Relaxed structures: LaRu3Si2

The amount of Sb in LaRu3Si2 was varied, by putting it in place of one Si atom in cells of 36, 18 and 12 atoms. In each cell the atoms and the lattice relaxed.

Sb substituting for Si in LaRu3Si2 (P6/mmm), 8.33% Sb, relaxed in PBEsol (Quantum ESPRESSO):
{"group": "R32", "cell": {"a": 9.861, "c": 21.258}, "sites": [["La", "9d", 0, 0.6574, 0], ["La", "9e", 0, 0.6521, 0.5], ["Ru", "18f", 0.002, 0.176, 0.7492], ["Ru", "18f", 0.0094, 0.1738, 0.5942], ["Ru", "18f", 0.0147, 0.1689, 0.0908], ["Sb", "3b", 0, 0, 0.5], ["Si", "3a", 0, 0, 0], ["Si", "6c", 0, 0, 0.1749], ["Si", "6c", 0, 0, 0.3263], ["Si", "9d", 0, 0.3004, 0], ["Si", "9e", 0, 0.3101, 0.5]]}

Sb substituting for Si in LaRu3Si2 (P6/mmm), 16.7% Sb, relaxed in PBEsol (Quantum ESPRESSO):
{"group": "R32", "cell": {"a": 9.963, "c": 10.578}, "sites": [["La", "9e", 0, 0.6498, 0.5], ["Ru", "9d", 0, 0.1769, 0], ["Ru", "18f", 0.0124, 0.1728, 0.3078], ["Sb", "3b", 0, 0, 0.5], ["Si", "6c", 0, 0, 0.1475], ["Si", "9e", 0, 0.3002, 0.5]]}

Sb substituting for Si in LaRu3Si2 (P6/mmm), 25% Sb, relaxed in PBEsol (Quantum ESPRESSO):
12
Lattice="5.7076 0 0 -2.8538 4.9422 0 0 0 7.2679" pbc="T T T"
Si 2.866 1.772 0.006
Sb 0.013 3.002 0.006
La 2.866 4.818 0.006
Ru 2.866 0.031 1.678
Ru 1.512 2.505 2.04
Ru 4.221 2.505 2.04
La 0.013 0.061 3.64
Si 2.866 1.351 3.64
Si 0.013 3.518 3.64
Ru 1.512 2.505 5.239
Ru 4.221 2.505 5.239
Ru 2.866 0.031 5.601
